Crystal record: K2MgGeO4 (F-43m)

K2MgGeO4 was built from K2MgSnO4 (F-43m; itself made from RbAlO2 by substitution) by replacing Sn by Ge.

PBE: plane-wave DFT (VASP), gave the structure
HSE06@PBE: hybrid DFT (GPAW), at the PBE geometry
MACE-MPA-0: machine-learned potential, relaxed for itself

Computing times, on virtual CPUs of a shared server
Method | k-points | One run
PBE (VASP) | 5×5×5 | not given
HSE06@PBE (GPAW) | 3×3×3 | 2.2 min on 2 CPUs
MACE-MPA-0 | n/a | under 1 s on 1 CPU
One run is the wall time to compute the 8-atom cell from scratch, at fixed geometry with those k-points, plus any analysis of its bands, orbitals and charges, which differs between methods.

A machine-learned potential finds that this structure, once disturbed, distorts and gains at least 133 meV per atom.

The crystal is cubic, F-43m (No. 216), with a = 8.430 Å. Its sites are O 16e (0.130, 0.130, 0.130); Mg 4a (0, 0, 0); K 4d (1/4, 1/4, 3/4), 4b (0, 0, 1/2); Ge 4c (1/4, 1/4, 1/4).

Property | PBE | HSE06@PBE | MACE-MPA-0
Band gap (eV) | 2.45 | 4.04 | n/a
Formation energy (eV/atom) | −1.894 | n/a | −2.027
Volume per atom (Å³) | 18.72 | n/a | 18.93
Harmonic-mean electron mass (m_e) | 0.421 | n/a | n/a

In PBE the gap is nearly direct; the valence edge is mainly O p.

At 0 K, MACE-MPA-0 finds it unstable, with imaginary vibration at the zone centre (down to 168i cm⁻¹).